Computed properties of Pb5S4Se (I4/mmm)

The starting structure is that of PbS (Fm-3m), with 1/5 of the S replaced by Se in one ordered arrangement.

Quantum ESPRESSO relaxed the cell in LDA, with GBRV 1.5 ultrasoft LDA pseudopotentials, cutoffs of 40 Ry for the orbitals and 320 Ry for the density, and Gaussian smearing of 0.02 eV. That geometry also served for the hybrid HSE06 (VASP) and RPBE (VASP). A copy was also relaxed with the machine-learned potential PET-OMAD-S.

Computing times, on virtual CPUs of a shared server
Method | k-points | One run
LDA (Quantum ESPRESSO) | 6×6×6 | 2.5 min on 8 CPUs
RPBE (VASP) | 6×6×6 | not given
HSE06 (VASP) | 4×4×4 | not given
PET-OMAD-S | n/a | under 1 s on 1 CPU
One run is the wall time to compute the 10-atom cell from scratch, at fixed geometry with those k-points, plus any analysis of its bands, orbitals and charges, which differs between methods.

Spin-orbit coupling is left out of the properties listed below, though the crystal holds Pb. The formation energy's elemental references include the S8 molecule.

The crystal is tetragonal (I4/mmm). Its primitive cell in fractional coordinates:
a, b, c = 4.16, 4.16, 14.988 Å; α, β, γ = 97.98°, 82.02°, 90°
S 0.8994 0.1006 0.2012
S 0.2992 0.7008 0.4016
S 0.7008 0.2992 0.5984
S 0.1006 0.8994 0.7988
Se 0.5 0.5 0
Pb 0 0 0
Pb 0.3978 0.6022 0.2044
Pb 0.8001 0.1999 0.3999
Pb 0.1999 0.8001 0.6001
Pb 0.6022 0.3978 0.7956

The polar vibrations of monochalcogenides of Ge, Sn or Pb are sensitive to the pseudopotential, the basis and, with a narrow gap or none, the k-mesh. Under one functional, two programs can differ on them by tens of cm⁻¹, and even on whether the cell is stable, so a difference between methods needn't come from the functional. At 0 K, LDA in the program VASP finds no imaginary vibration at the zone centre.

Property | Method and value
Band gap (eV) | LDA gives 0.03, HSE06 gives 0.58, RPBE gives 0.22
Formation energy (eV/atom) | LDA gives −0.599, PET-OMAD-S gives −0.541
Volume per atom (Å³) | LDA gives 25.43, PET-OMAD-S gives 26.29
Bulk modulus (GPa) | PET-OMAD-S gives 53
Shear modulus (GPa) | PET-OMAD-S gives 24
Debye temperature from elasticity (K) | PET-OMAD-S gives 197

The LDA gap is so narrow that the bands may be crossed or inverted.